Relaxed structures: Al2B2N3P

In Al2B2N3P, every P atom was replaced by As or Sb. Each began in the structure of Al2B2N3P, and the atoms and the lattice relaxed within its symmetry.

Al2B2N3P (Amm2), unstable to distortion according to a learned potential, relaxed in PBE (VASP):
{"group": "Amm2", "cell": {"a": 3.02, "b": 6.007, "c": 8.882}, "sites": [["Al", "4d", 0, 0.2311, 0.2646], ["B", "2b", 0.5, 0, 0.0039], ["B", "2b", 0.5, 0, 0.478], ["N", "2a", 0, 0, 0.107], ["N", "4e", 0.5, 0.2499, 0.8905], ["P", "2a", 0, 0, 0.601]]}

Al2B2N3As (Amm2), unstable to distortion according to a learned potential, relaxed in PBE (VASP):
{"group": "Amm2", "cell": {"a": 2.899, "b": 7.439, "c": 9.374}, "sites": [["Al", "4d", 0, 0.2308, 0.262], ["As", "2a", 0, 0, 0.6144], ["B", "2b", 0.5, 0, 0.09], ["B", "2b", 0.5, 0, 0.4384], ["N", "2a", 0, 0, 0.1022], ["N", "4e", 0.5, 0.1741, 0.3656]]}

Al2B2N3Sb (Amm2), unstable to distortion according to a learned potential, relaxed in PBE (VASP):
{"group": "Amm2", "cell": {"a": 2.916, "b": 7.782, "c": 10.327}, "sites": [["Al", "4d", 0, 0.2178, 0.2614], ["B", "2b", 0.5, 0, 0.1095], ["B", "2b", 0.5, 0, 0.4146], ["N", "2a", 0, 0, 0.1182], ["N", "4e", 0.5, 0.1674, 0.3592], ["Sb", "2a", 0, 0, 0.6165]]}

Al2B2N3As (Amm2), held on the lattice of Al2B2N3P, relaxed in PBE (VASP):
{"group": "Amm2", "cell": {"a": 3.021, "b": 6.007, "c": 8.882}, "sites": [["Al", "4d", 0, 0.2262, 0.2678], ["As", "2a", 0, 0, 0.6031], ["B", "2b", 0.5, 0, 0.0045], ["B", "2b", 0.5, 0, 0.4701], ["N", "2a", 0, 0, 0.107], ["N", "4e", 0.5, 0.2484, 0.8898]]}
